Relaxed structures: InGaAs2

In InGaAs2, one As atom in 12 (next to 3 Ga and 1 In) was replaced by P, S or Bi. All runs used one cell of 24 atoms, in which the atoms and the lattice relaxed.

InGaAs2 (Pmm2), relaxed in r2SCAN:
{"group": "Pmm2", "cell": {"a": 4.156, "b": 12.555, "c": 5.866}, "sites": [["As", "1b", 0, 0.5, 0.2303], ["As", "1c", 0.5, 0, 0.7661], ["As", "2g", 0, 0.1537, 0.2678], ["As", "2h", 0.5, 0.3201, 0.7299], ["Ga", "1a", 0, 0, 0.0068], ["Ga", "2h", 0.5, 0.1553, 0.5038], ["In", "1d", 0.5, 0.5, 0.4963], ["In", "2g", 0, 0.3216, 0.9987]]}

InGaAs2 (Pmm2), relaxed in PBEsol:
{"group": "Pmm2", "cell": {"a": 4.143, "b": 12.53, "c": 5.857}, "sites": [["As", "1b", 0, 0.5, 0.2303], ["As", "1c", 0.5, 0, 0.7659], ["As", "2g", 0, 0.1538, 0.2675], ["As", "2h", 0.5, 0.3202, 0.7299], ["Ga", "1a", 0, 0, 0.006], ["Ga", "2h", 0.5, 0.1552, 0.5035], ["In", "1d", 0.5, 0.5, 0.4974], ["In", "2g", 0, 0.3216, 0.9993]]}

InGaAs2 (Pmm2), relaxed in r2SCAN+SOC:
{"group": "Pmm2", "cell": {"a": 4.156, "b": 12.552, "c": 5.866}, "sites": [["As", "1b", 0, 0.5, 0.2304], ["As", "1c", 0.5, 0, 0.766], ["As", "2g", 0, 0.1538, 0.2677], ["As", "2h", 0.5, 0.3201, 0.73], ["Ga", "1a", 0, 0, 0.0068], ["Ga", "2h", 0.5, 0.1553, 0.5038], ["In", "1d", 0.5, 0.5, 0.4964], ["In", "2g", 0, 0.3217, 0.9987]]}

InGaAs2 (Pmm2), relaxed in HSE06:
{"group": "Pmm2", "cell": {"a": 4.162, "b": 12.568, "c": 5.877}, "sites": [["As", "1b", 0, 0.5, 0.2315], ["As", "1c", 0.5, 0, 0.7651], ["As", "2g", 0, 0.1542, 0.2668], ["As", "2h", 0.5, 0.3206, 0.7309], ["Ga", "1a", 0, 0, 0.0064], ["Ga", "2h", 0.5, 0.1558, 0.5036], ["In", "1d", 0.5, 0.5, 0.4967], ["In", "2g", 0, 0.3222, 0.9989]]}

InGaAs2 (Pmm2), relaxed in HSE12s:
{"group": "Pmm2", "cell": {"a": 4.157, "b": 12.555, "c": 5.87}, "sites": [["As", "1b", 0, 0.5, 0.2317], ["As", "1c", 0.5, 0, 0.7649], ["As", "2g", 0, 0.1543, 0.2666], ["As", "2h", 0.5, 0.3207, 0.7311], ["Ga", "1a", 0, 0, 0.0063], ["Ga", "2h", 0.5, 0.1559, 0.5036], ["In", "1d", 0.5, 0.5, 0.4968], ["In", "2g", 0, 0.3223, 0.9989]]}

P substituting for As (next to 3 Ga and 1 In) in InGaAs2 (Pmm2), 1 in 12, relaxed in r2SCAN:
24
Lattice="-4.142 -0.0012 -5.8452 4.142 -0.0012 -5.8452 0 -12.5263 -0.0026" pbc="T T T"
In 0 -8.497 -11.689
In 0 -3.967 -11.681
Ga 0 -0.058 -11.625
As 0 -6.236 -10.352
As 0 -10.624 -10.126
P 0 -1.921 -10.128
Ga -2.023 -1.945 -8.782
Ga 2.023 -1.945 -8.782
Ga -2.075 -10.592 -8.74
Ga 2.075 -10.592 -8.74
As -2.071 -8.52 -7.425
As 2.071 -8.52 -7.425
As -2.072 -3.994 -7.429
As 2.072 -3.994 -7.429
As -2.071 -0.021 -7.213
As 2.071 -0.021 -7.213
In 0 -4.027 -5.855
In 0 -8.502 -5.848
Ga 0 -0.01 -5.81
As 0 -6.263 -4.5
As 0 -10.61 -4.282
As 0 -1.927 -4.279
In -2.071 -6.258 -2.938
In 2.071 -6.258 -2.938

P substituting for As (next to 3 Ga and 1 In) in InGaAs2 (Pmm2), 1 in 12, relaxed in PBEsol:
24
Lattice="-4.1284 -0.0011 -5.8355 4.1284 -0.0011 -5.8355 0 -12.5005 -0.0024" pbc="T T T"
In 0 -8.479 -11.665
In 0 -3.956 -11.658
Ga 0 -0.061 -11.61
As 0 -6.221 -10.336
As 0 -10.602 -10.111
P 0 -1.918 -10.113
Ga -2.014 -1.94 -8.771
Ga 2.014 -1.94 -8.771
Ga -2.068 -10.571 -8.727
Ga 2.068 -10.571 -8.727
As -2.064 -8.501 -7.412
As 2.064 -8.501 -7.412
As -2.066 -3.986 -7.417
As 2.066 -3.986 -7.417
As -2.064 -0.022 -7.202
As 2.064 -0.022 -7.202
In 0 -8.484 -5.834
In 0 -4.018 -5.842
Ga 0 -0.011 -5.805
As 0 -6.249 -4.493
As 0 -10.588 -4.277
As 0 -1.924 -4.272
In -2.064 -6.245 -2.926
In 2.064 -6.245 -2.926

P substituting for As (next to 3 Ga and 1 In) in InGaAs2 (Pmm2), 1 in 12, relaxed in r2SCAN+SOC:
24
Lattice="-4.1413 -0.0012 -5.8442 4.1413 -0.0012 -5.8442 0 -12.5235 -0.0026" pbc="T T T"
In 0 -8.495 -11.687
In 0 -3.967 -11.679
Ga 0 -0.058 -11.623
As 0 -6.235 -10.35
As 0 -10.621 -10.125
P 0 -1.921 -10.127
Ga -2.022 -1.945 -8.78
Ga 2.022 -1.945 -8.78
Ga -2.075 -10.589 -8.739
Ga 2.075 -10.589 -8.739
As -2.071 -8.518 -7.423
As 2.071 -8.518 -7.423
As -2.072 -3.994 -7.427
As 2.072 -3.994 -7.427
As -2.07 -0.021 -7.212
As 2.07 -0.021 -7.212
In 0 -4.027 -5.854
In 0 -8.499 -5.847
Ga 0 -0.01 -5.809
As 0 -6.262 -4.499
As 0 -10.607 -4.282
As 0 -1.927 -4.278
In -2.071 -6.257 -2.938
In 2.071 -6.257 -2.938

P substituting for As (next to 3 Ga and 1 In) in InGaAs2 (Pmm2), 1 in 12, relaxed in HSE06:
24
Lattice="-4.1472 -0.0011 -5.8562 4.1472 -0.0011 -5.8562 0 -12.5367 -0.0023" pbc="T T T"
In 0 -8.497 -11.71
In 0 -3.978 -11.702
Ga 0 -0.058 -11.649
As 0 -6.241 -10.364
As 0 -10.626 -10.151
P 0 -1.93 -10.153
Ga -2.077 -10.594 -8.758
Ga 2.077 -10.594 -8.758
Ga -2.025 -1.953 -8.8
Ga 2.025 -1.953 -8.8
As -2.074 -8.52 -7.432
As 2.074 -8.52 -7.432
As -2.075 -4.004 -7.437
As 2.075 -4.004 -7.437
As -2.074 -0.021 -7.232
As 2.074 -0.021 -7.232
In 0 -8.501 -5.858
In 0 -4.037 -5.865
Ga 0 -0.01 -5.824
As 0 -6.268 -4.502
As 0 -10.612 -4.295
As 0 -1.935 -4.293
In -2.073 -6.263 -2.941
In 2.073 -6.263 -2.941

P substituting for As (next to 3 Ga and 1 In) in InGaAs2 (Pmm2), 1 in 12, relaxed in HSE12s:
24
Lattice="-4.1424 -0.0011 -5.8488 4.1424 -0.0011 -5.8488 0 -12.5236 -0.0023" pbc="T T T"
In 0 -8.486 -11.695
In 0 -3.976 -11.687
Ga 0 -0.058 -11.634
As 0 -6.235 -10.349
As 0 -10.614 -10.139
P 0 -1.929 -10.141
Ga -2.023 -1.952 -8.789
Ga 2.023 -1.952 -8.789
Ga -2.075 -10.581 -8.747
Ga 2.075 -10.581 -8.747
As -2.071 -8.51 -7.422
As 2.071 -8.51 -7.422
As -2.072 -4.001 -7.427
As 2.072 -4.001 -7.427
As -2.071 -0.021 -7.224
As 2.071 -0.021 -7.224
In 0 -8.491 -5.85
In 0 -4.035 -5.857
Ga 0 -0.009 -5.817
As 0 -6.261 -4.495
As 0 -10.6 -4.291
As 0 -1.934 -4.289
In -2.071 -6.256 -2.937
In 2.071 -6.256 -2.937

S substituting for As (next to 3 Ga and 1 In) in InGaAs2 (Pmm2), 1 in 12, relaxed in r2SCAN:
24
Lattice="-4.1857 -0.0029 -5.8555 4.1857 -0.0029 -5.8555 0 -12.5744 -0.0062" pbc="T T T"
Ga 0 -12.573 -11.686
In 0 -8.539 -11.688
As 0 -6.268 -10.336
S 0 -1.927 -10.166
As 0 -10.674 -10.112
Ga -2.109 -10.625 -8.752
Ga 2.109 -10.625 -8.752
As -2.082 -4.005 -7.452
As 2.082 -4.005 -7.452
As -2.106 -8.557 -7.421
As 2.106 -8.557 -7.421
As -2.089 -0.026 -7.228
As 2.089 -0.026 -7.228
In 0 -8.534 -5.872
In 0 -4.06 -5.869
Ga 0 -12.568 -5.827
As 0 -6.294 -4.504
As 0 -10.643 -4.288
As 0 -1.938 -4.316
In -2.081 -6.295 -2.939
In 2.081 -6.295 -2.939
Ga -2.065 -1.946 -2.941
Ga 2.065 -1.946 -2.941
In 0 -4.044 -0.04

S substituting for As (next to 3 Ga and 1 In) in InGaAs2 (Pmm2), 1 in 12, relaxed in PBEsol:
24
Lattice="-4.1677 -0.0024 -5.837 4.1677 -0.0024 -5.837 0 -12.5477 -0.0052" pbc="T T T"
In 0 -8.518 -11.646
Ga 0 -0.006 -11.642
As 0 -6.252 -10.307
As 0 -10.65 -10.084
S 0 -1.924 -10.131
Ga -2.099 -10.601 -8.726
Ga 2.099 -10.601 -8.726
As -2.099 -8.536 -7.398
As 2.099 -8.536 -7.398
As -2.073 -3.999 -7.428
As 2.073 -3.999 -7.428
As -2.08 -0.025 -7.207
As 2.08 -0.025 -7.207
In 0 -8.515 -5.854
Ga 0 -12.54 -5.812
In 0 -4.054 -5.846
As 0 -6.282 -4.488
As 0 -10.618 -4.277
As 0 -1.934 -4.303
In -2.074 -6.281 -2.925
In 2.074 -6.281 -2.925
Ga -2.065 -1.943 -2.931
Ga 2.065 -1.943 -2.931
In 0 -4.028 -0.034

S substituting for As (next to 3 Ga and 1 In) in InGaAs2 (Pmm2), 1 in 12, relaxed in r2SCAN+SOC:
24
Lattice="-4.183 -0.0024 -5.8544 4.183 -0.0024 -5.8544 0 -12.5748 -0.0051" pbc="T T T"
Ga 0 -12.573 -11.682
In 0 -8.537 -11.686
As 0 -6.268 -10.334
S 0 -1.926 -10.164
As 0 -10.672 -10.112
Ga -2.107 -10.624 -8.751
Ga 2.107 -10.624 -8.751
As -2.104 -8.556 -7.419
As 2.104 -8.556 -7.419
As -2.08 -4.006 -7.45
As 2.08 -4.006 -7.45
As -2.087 -0.025 -7.228
As 2.087 -0.025 -7.228
In 0 -8.534 -5.87
In 0 -4.061 -5.866
Ga 0 -12.567 -5.825
As 0 -6.294 -4.502
As 0 -10.642 -4.288
As 0 -1.937 -4.316
In -2.08 -6.295 -2.937
In 2.08 -6.295 -2.937
Ga -2.063 -1.947 -2.937
Ga 2.063 -1.947 -2.937
In 0 -4.044 -0.039

S substituting for As (next to 3 Ga and 1 In) in InGaAs2 (Pmm2), 1 in 12, relaxed in HSE06:
24
Lattice="-4.1894 -0.0028 -5.8705 4.1894 -0.0028 -5.8705 0 -12.5919 -0.006" pbc="T T T"
Ga 0 -12.592 -11.716
In 0 -8.542 -11.72
As 0 -6.277 -10.357
S 0 -1.939 -10.205
As 0 -10.68 -10.148
Ga -2.108 -10.632 -8.777
Ga 2.108 -10.632 -8.777
As -2.082 -4.019 -7.463
As 2.082 -4.019 -7.463
As -2.106 -8.561 -7.433
As 2.106 -8.561 -7.433
As -2.089 -0.025 -7.252
As 2.089 -0.025 -7.252
In 0 -8.538 -5.884
In 0 -4.075 -5.88
Ga 0 -12.583 -5.843
As 0 -6.303 -4.507
As 0 -10.65 -4.305
As 0 -1.946 -4.337
In -2.085 -6.305 -2.943
In 2.085 -6.305 -2.943
Ga -2.07 -1.956 -2.948
Ga 2.07 -1.956 -2.948
In 0 -4.058 -0.041

Bi substituting for As (next to 3 Ga and 1 In) in InGaAs2 (Pmm2), 1 in 12, relaxed in r2SCAN:
24
Lattice="-4.2004 0.0021 -5.9242 4.2004 0.0021 -5.9242 0 -12.6532 0.0045" pbc="T T T"
As 0 -6.415 -10.463
As 0 -10.646 -10.26
Bi 0 -1.969 -10.266
Ga -2.089 -10.66 -8.879
Ga 2.089 -10.66 -8.879
As -2.099 -8.594 -7.525
As 2.099 -8.594 -7.525
As -2.098 -4.09 -7.513
As 2.098 -4.09 -7.513
As -2.104 -12.594 -7.304
As 2.104 -12.594 -7.304
Ga 0 -12.626 -5.862
In 0 -8.573 -5.946
In 0 -4.074 -5.923
As 0 -6.328 -4.558
As 0 -10.682 -4.333
As 0 -1.94 -4.332
In -2.102 -6.339 -3.003
In 2.102 -6.339 -3.003
Ga -1.975 -1.962 -2.837
Ga 1.975 -1.962 -2.837
In 0 -4.271 -0.066
Ga 0 -12.494 -0.024
In 0 -8.598 -0.039

Bi substituting for As (next to 3 Ga and 1 In) in InGaAs2 (Pmm2), 1 in 12, relaxed in PBEsol:
24
Lattice="-4.1869 0.0021 -5.9124 4.1869 0.0021 -5.9124 0 -12.6283 0.0045" pbc="T T T"
As 0 -6.405 -10.441
As 0 -10.622 -10.24
Bi 0 -1.964 -10.246
Ga -2.083 -10.639 -8.865
Ga 2.083 -10.639 -8.865
As -2.092 -8.576 -7.51
As 2.092 -8.576 -7.51
As -2.09 -4.084 -7.499
As 2.09 -4.084 -7.499
As -2.096 -12.568 -7.291
As 2.096 -12.568 -7.291
Ga 0 -12.6 -5.855
In 0 -8.557 -5.933
In 0 -4.068 -5.907
As 0 -6.317 -4.549
As 0 -10.659 -4.327
As 0 -1.937 -4.329
In -2.094 -6.327 -2.992
In 2.094 -6.327 -2.992
Ga -1.965 -1.958 -2.827
Ga 1.965 -1.958 -2.827
In 0 -4.265 -0.06
Ga 0 -12.465 -0.028
In 0 -8.581 -0.039

Bi substituting for As (next to 3 Ga and 1 In) in InGaAs2 (Pmm2), 1 in 12, relaxed in r2SCAN+SOC:
24
Lattice="-4.2001 0.0015 -5.9297 4.2001 0.0015 -5.9297 0 -12.6557 0.0031" pbc="T T T"
As 0 -6.416 -10.472
As 0 -10.649 -10.271
Bi 0 -1.969 -10.276
Ga -2.09 -10.662 -8.89
Ga 2.09 -10.662 -8.89
As -2.099 -8.597 -7.532
As 2.099 -8.597 -7.532
As -2.097 -4.093 -7.521
As 2.097 -4.093 -7.521
As -2.103 -12.598 -7.314
As 2.103 -12.598 -7.314
In 0 -8.576 -5.952
Ga 0 -12.629 -5.869
In 0 -4.078 -5.927
As 0 -6.331 -4.562
As 0 -10.684 -4.34
As 0 -1.943 -4.338
In -2.101 -6.342 -3.005
In 2.101 -6.342 -3.005
Ga -1.972 -1.964 -2.837
Ga 1.972 -1.964 -2.837
In 0 -4.27 -0.066
Ga 0 -12.493 -0.028
In 0 -8.598 -0.04

Bi substituting for As (next to 3 Ga and 1 In) in InGaAs2 (Pmm2), 1 in 12, relaxed in HSE06:
24
Lattice="-4.2055 0.0027 -5.9296 4.2055 0.0027 -5.9296 0 -12.6588 0.0059" pbc="T T T"
As 0 -6.409 -10.467
As 0 -10.643 -10.275
Bi 0 -1.968 -10.277
Ga -2.092 -10.659 -8.887
Ga 2.092 -10.659 -8.887
As -2.102 -8.592 -7.525
As 2.102 -8.592 -7.525
As -2.101 -4.099 -7.513
As 2.101 -4.099 -7.513
As -2.106 -12.602 -7.315
As 2.106 -12.602 -7.315
Ga 0 -12.633 -5.869
In 0 -8.57 -5.95
In 0 -4.083 -5.928
As 0 -6.332 -4.553
As 0 -10.681 -4.342
As 0 -1.949 -4.341
In -2.105 -6.342 -3.003
In 2.105 -6.342 -3.003
Ga -1.981 -1.972 -2.844
Ga 1.981 -1.972 -2.844
In 0 -4.268 -0.063
Ga 0 -12.502 -0.025
In 0 -8.59 -0.036

Bi substituting for As (next to 3 Ga and 1 In) in InGaAs2 (Pmm2), 1 in 12, relaxed in HSE12s:
24
Lattice="-4.1998 0.0026 -5.9243 4.1998 0.0026 -5.9243 0 -12.6489 0.0056" pbc="T T T"
As 0 -6.403 -10.458
As 0 -10.634 -10.268
Bi 0 -1.967 -10.269
Ga -2.089 -10.65 -8.88
Ga 2.089 -10.65 -8.88
As -2.099 -8.584 -7.518
As 2.099 -8.584 -7.518
As -2.098 -4.098 -7.506
As 2.098 -4.098 -7.506
As -2.103 -12.592 -7.311
As 2.103 -12.592 -7.311
Ga 0 -12.624 -5.864
In 0 -8.562 -5.944
In 0 -4.082 -5.922
As 0 -6.327 -4.548
As 0 -10.672 -4.341
As 0 -1.949 -4.338
In -2.102 -6.337 -2.999
In 2.102 -6.337 -2.999
Ga -1.977 -1.972 -2.84
Ga 1.977 -1.972 -2.84
In 0 -4.265 -0.061
Ga 0 -12.491 -0.026
In 0 -8.581 -0.035
